Relaxed structures: Ba4Sr

Films of Ba4Sr with (100) faces were cut to different thicknesses. Each has the bulk's composition, and bare surfaces. Indices refer to the conventional cell of the ordered crystal (I4/m). On the cubic axes of the simpler crystal in which Sr and Ba aren't told apart, (100) is of the type {210}. The in-plane lattice was held at the bulk's, and all atoms relaxed.

Ba4Sr (I4/m), relaxed in PBE (SIESTA):
{"group": "I4/m", "cell": {"a": 10.742, "c": 4.809}, "sites": [["Ba", "8h", 0.0998, 0.7011, 0], ["Sr", "2b", 0, 0, 0.5]]}

The (100) surface of Ba4Sr (I4/m), 5.4 Å film, relaxed in PBEsol (GPAW):
5
Lattice="10.8179 0 0 0 4.8521 0 0 0 17.3445" pbc="T T F"
Ba 2.25 2.426 6.949
Ba 9.387 0 6.992
Sr 5.409 0 8.672
Ba 1.431 0 10.352
Ba 8.568 2.426 10.395

The (100) surface of Ba4Sr (I4/m), 5.4 Å film, relaxed in PBE (SIESTA):
5
Lattice="10.7362 0 0 0 4.8116 0 0 0 17.3445" pbc="T T F"
Ba 9.37 0 6.799
Ba 2.032 2.406 7.334
Sr 5.368 0 8.672
Ba 8.704 2.406 10.01
Ba 1.366 0 10.546

The (100) surface of Ba4Sr (I4/m), 10.8 Å film, relaxed in PBEsol (GPAW):
10
Lattice="10.8179 0 0 0 4.8521 0 0 0 22.7487" pbc="T T F"
Ba 9.372 0 6.545
Ba 2.118 2.426 7.496
Sr 5.502 0 8.82
Ba 8.793 2.426 9.892
Ba 1.167 0 10.757
Ba 4.242 2.426 11.992
Ba 7.434 0 12.857
Sr 10.725 2.426 13.929
Ba 3.291 0 15.252
Ba 6.855 2.426 16.203

The (100) surface of Ba4Sr (I4/m), 10.8 Å film, relaxed in PBE (SIESTA):
10
Lattice="10.7362 0 0 0 4.8116 0 0 0 22.7487" pbc="T T F"
Ba 9.413 0 6.655
Ba 2.053 2.406 7.656
Sr 5.428 0 8.756
Ba 8.654 2.406 9.871
Ba 1.086 0 10.851
Ba 4.282 2.406 11.898
Ba 7.45 0 12.877
Sr 10.676 2.406 13.993
Ba 3.315 0 15.093
Ba 6.691 2.406 16.094

The (100) surface of Ba4Sr (I4/m), 16.2 Å film, relaxed in PBEsol (GPAW):
15
Lattice="10.8179 0 0 0 4.8521 0 0 0 28.153" pbc="T T F"
Ba 9.439 0 6.575
Ba 2.176 2.426 7.528
Sr 5.569 0 8.754
Ba 8.771 2.426 9.913
Ba 1.126 0 10.781
Ba 4.295 2.426 11.874
Ba 7.528 0 13.004
Sr 0 2.426 14.076
Ba 3.29 0 15.149
Ba 6.523 2.426 16.279
Ba 9.692 0 17.372
Ba 2.047 2.426 18.24
Sr 5.249 0 19.399
Ba 8.642 2.426 20.625
Ba 1.379 0 21.578

The (100) surface of Ba4Sr (I4/m), 16.2 Å film, relaxed in PBE (SIESTA):
15
Lattice="10.7362 0 0 0 4.8116 0 0 0 28.153" pbc="T T F"
Ba 9.406 0 6.679
Ba 2.062 2.406 7.648
Sr 5.437 0 8.764
Ba 8.635 2.406 9.91
Ba 1.081 0 10.824
Ba 4.296 2.406 11.87
Ba 7.504 0 13.032
Sr 0 2.406 14.076
Ba 3.232 0 15.12
Ba 6.44 2.406 16.283
Ba 9.655 0 17.329
Ba 2.101 2.406 18.243
Sr 5.299 0 19.389
Ba 8.674 2.406 20.505
Ba 1.33 0 21.474
